Relaxed structures: PtS

Films of PtS with (101) faces were cut to different thicknesses. Each has the bulk's composition, and bare surfaces. The in-plane lattice was held at the bulk's, and all atoms relaxed.

The (101) surface of PtS (P42/mmc), 9.0 Å film, relaxed in r2SCAN (VASP):
12
Lattice="7.0407 0 0 0 3.4964 0 0 0 20.5372" pbc="T T F"
S 3.933 0 6.536
Pt 5.244 1.748 7.311
Pt 1.849 0 7.355
S 6.617 0 7.971
S 2.221 0 9.547
Pt 0.044 0 10.269
Pt 3.564 1.748 10.269
S 4.907 0 10.99
S 0.511 0 12.566
Pt 5.28 0 13.182
Pt 1.885 1.748 13.226
S 3.196 0 14.001

The (101) surface of PtS (P42/mmc), 12.1 Å film, relaxed in r2SCAN (VASP):
16
Lattice="7.0407 0 0 0 3.4964 0 0 0 23.5521" pbc="T T F"
S 3.91 0 6.552
Pt 1.806 0 7.327
Pt 5.198 1.748 7.374
S 6.595 0 7.998
S 2.248 0 9.51
Pt 3.617 1.748 10.143
Pt 0.069 0 10.266
S 4.911 0 10.981
S 0.479 0 12.571
Pt 5.321 0 13.286
Pt 1.773 1.748 13.409
S 3.143 0 14.042
S 5.836 0 15.555
Pt 3.584 0 16.225
Pt 0.193 1.748 16.178
S 1.481 0 17

The (101) surface of PtS (P42/mmc), 15.1 Å film, relaxed in r2SCAN (VASP):
20
Lattice="7.0407 0 0 0 3.4964 0 0 0 26.567" pbc="T T F"
S 3.908 0 6.538
Pt 1.812 0 7.325
Pt 5.202 1.748 7.346
S 6.592 0 7.976
S 2.239 0 9.51
Pt 0.057 0 10.249
Pt 3.598 1.748 10.179
S 4.909 0 10.997
S 0.503 0 12.536
Pt 5.346 0 13.283
Pt 1.826 1.748 13.283
S 3.149 0 14.031
S 5.784 0 15.57
Pt 3.595 0 16.318
Pt 0.055 1.748 16.387
S 1.413 0 17.057
S 4.101 0 18.591
Pt 1.84 0 19.242
Pt 5.491 1.748 19.221
S 6.785 0 20.029

The (101) surface of PtS (P42/mmc), 15.1 Å film, relaxed in PBEsol (VASP):
20
Lattice="6.9919 0 0 0 3.4741 0 0 0 26.567" pbc="T T F"
S 3.846 0 6.613
Pt 1.747 0 7.355
Pt 5.108 1.737 7.446
S 6.511 0 8.025
S 2.233 0 9.527
Pt 3.599 1.737 10.161
Pt 0.064 0 10.271
S 4.885 0 11.008
S 0.502 0 12.543
Pt 5.309 0 13.283
Pt 1.813 1.737 13.283
S 3.125 0 14.023
S 5.734 0 15.559
Pt 3.563 0 16.296
Pt 0.028 1.737 16.406
S 1.394 0 17.04
S 4.108 0 18.542
Pt 5.511 1.737 19.121
Pt 1.88 0 19.212
S 6.773 0 19.954

The (101) surface of PtS (P42/mmc), 18.1 Å film, relaxed in r2SCAN (VASP):
24
Lattice="7.0407 0 0 0 3.4964 0 0 0 29.5819" pbc="T T F"
S 3.898 0 6.532
Pt 1.798 0 7.311
Pt 5.188 1.748 7.348
S 6.582 0 7.972
S 2.237 0 9.494
Pt 3.6 1.748 10.147
Pt 0.058 0 10.241
S 4.905 0 10.974
S 0.494 0 12.537
Pt 5.332 0 13.264
Pt 1.803 1.748 13.324
S 3.145 0 14.05
S 5.81 0 15.532
Pt 3.623 0 16.317
Pt 0.111 1.748 16.258
S 1.42 0 17.045
S 4.05 0 18.608
Pt 1.856 0 19.341
Pt 5.354 1.748 19.435
S 6.718 0 20.088
S 2.372 0 21.61
Pt 3.767 1.748 22.234
Pt 0.116 0 22.271
S 5.057 0 23.05

The (101) surface of PtS (P42/mmc), 18.1 Å film, relaxed in PBEsol (VASP):
24
Lattice="6.9919 0 0 0 3.4741 0 0 0 29.5819" pbc="T T F"
S 3.849 0 6.614
Pt 1.746 0 7.349
Pt 5.109 1.737 7.454
S 6.515 0 8.03
S 2.238 0 9.521
Pt 3.609 1.737 10.131
Pt 0.072 0 10.274
S 4.885 0 10.988
S 0.489 0 12.56
Pt 5.288 0 13.267
Pt 1.776 1.737 13.363
S 3.119 0 14.065
S 5.773 0 15.517
Pt 0.125 1.737 16.219
Pt 3.605 0 16.315
S 1.412 0 17.022
S 4.008 0 18.594
Pt 1.828 0 19.308
Pt 5.283 1.737 19.45
S 6.655 0 20.061
S 2.377 0 21.552
Pt 3.784 1.737 22.128
Pt 0.155 0 22.233
S 5.043 0 22.968
